FeScInS4 (Imma)

This crystal was modelled from FeIn2S4 (Fd-3m) by replacing 50% of the In by Sc in an ordered pattern.

How was it computed?
GPAW relaxed the cell in PBE, with GPAW's PBE PAW data sets, plane waves to 550 eV, Gaussian smearing of 0.1 eV. That geometry also served for MS2 (VASP). A copy was also relaxed with the machine-learned potential MACE-MPA-0.

Computing times, on virtual CPUs of a shared server
Method | k-points | One run
PBE (GPAW) | 6×6×6 | 15 min on 8 CPUs
MS2 (VASP) | 6×6×6 | not given
MACE-MPA-0 | n/a | under 1 s on 1 CPU
One run is the wall time to compute the 14-atom cell from scratch, at fixed geometry with those k-points, plus any analysis of its bands, orbitals and charges, which differs between methods.

The formation energy's elemental references include the S8 molecule. Bulk FeScInS4 was computed with parallel spins. At its relaxed geometry under PBE, one antiparallel start ends within 15 meV per magnetic atom, so the true order is left open.

Where are the atoms?
The crystal is orthorhombic (Imma). Its primitive cell in POSCAR format:
FeScInS4
1.0
0.0327 5.3223 5.2812
5.3139 0 5.3139
5.2812 5.3223 0.0327
S Fe Sc In
8 2 2 2
Direct
0.8772 0.863 0.8772
0.8688 0.3802 0.3708
0.3708 0.3802 0.8688
0.3728 0.8674 0.3728
0.8792 0.8698 0.3812
0.8772 0.3826 0.8772
0.3728 0.387 0.3728
0.3812 0.8698 0.8792
0.9994 0.0006 0.9994
0.2506 0.2494 0.2506
0.125 0.625 0.625
0.625 0.625 0.125
0.625 0.625 0.625
0.625 0.125 0.625

What does the calculation predict?
Method | Formation energy (eV/atom) | Spin moment per atom (μB) | Volume per atom (Å³) | Bulk modulus (GPa)
PBE | −0.932 | 0.57 | 21.21 | n/a
MACE-MPA-0 | −0.900 | n/a | 21.28 | 77
MS2 | n/a | 0.57 | n/a | n/a

It has no band gap in PBE, and the states at the Fermi level are mainly Fe d.

What is known of its stability?
At 0 K, MACE-MPA-0 finds no imaginary vibration at the zone centre. Its PBE energy of mixing from FeIn2S4 and FeSc2S4 in the Fd-3m structure is +18 meV/atom.